Cubic Mn5Al3 from first principles

This crystal was modelled from Fe5Al3 (Im-3m) by replacing Fe by Mn.

We optimised the atoms and lattice with plane-wave r2SCAN, keeping the symmetry. For comparison we relaxed it with the hybrid HSE06 and PBEsol.

Computing times, on virtual CPUs of a shared AMD EPYC server
Method | k-points | One run
r2SCAN | 10×10×10 | 79 s on 1 CPU
PBEsol | 10×10×10 | 49 s on 1 CPU
r2SCAN+rVV10 | 10×10×10 | 36 s on 1 CPU
HSE06 | 8×8×8 | 30 s on 16 CPUs
PBEsol+DMFT (w2dynamics) | 14×14×14 | not given
One run is the wall time to compute the 8-atom cell from scratch, at fixed geometry with those k-points, plus any analysis of its bands, orbitals and charges, which differs between methods. DMFT's k-points and times are for primitive cells, which can have fewer atoms, and one run covers its bands and all the iterations of its loop.

r2SCAN tends to overstate a metal's moments. The formation energy's elemental references include antiferromagnetic fcc Mn. HSE06 tends to make a metal's bands too wide and its moments too large, so a GGA is often nearer to measurement. Bulk Mn5Al3 was computed with parallel spins. At its relaxed geometry under PBEsol, the lower of two antiparallel starts ends within 15 meV per magnetic atom, so the true order is left open. That test may not hold for r2SCAN, which finds much larger moments.

Property | Method and value
Formation energy (eV/atom) | r2SCAN gives −0.191, HSE06 gives −0.052, PBEsol gives −0.132
Spin moment per atom (μB) | r2SCAN gives 2.10, HSE06 gives 2.45, PBEsol gives 0.95
Volume per atom (Å³) | r2SCAN gives 14.16, HSE06 gives 15.67, PBEsol gives 11.86
Bulk modulus (GPa) | HSE06 gives 78, PBEsol gives 178

It has no band gap in r2SCAN, and the states at the Fermi level are mainly Mn d. It has none in HSE06 either. Dynamical mean-field theory (PBEsol+DMFT in w2dynamics; U = 6 eV and J = 0.76 eV on Mn d) describes the paramagnet at 600 K. Such results depend on U and J. The paramagnet is a bad metal, in which d electrons of Mn scatter too strongly to form quasiparticles, so it has no mass enhancement. It has unscreened d moments of up to 3.3 μB.

At 0 K, r2SCAN finds no imaginary vibration at the zone centre.

The crystal is cubic (Im-3m). Its primitive cell in extended XYZ format, in Å:
8
Lattice="-3.0484 3.0484 3.0484 3.0484 -3.0484 3.0484 3.0484 3.0484 -3.0484" pbc="T T T"
Al 3.048 0 0
Al 0 3.048 0
Al 0 0 3.048
Mn 0 0 0
Mn 1.524 1.524 1.524
Mn -1.524 1.524 1.524
Mn 1.524 1.524 -1.524
Mn 1.524 -1.524 1.524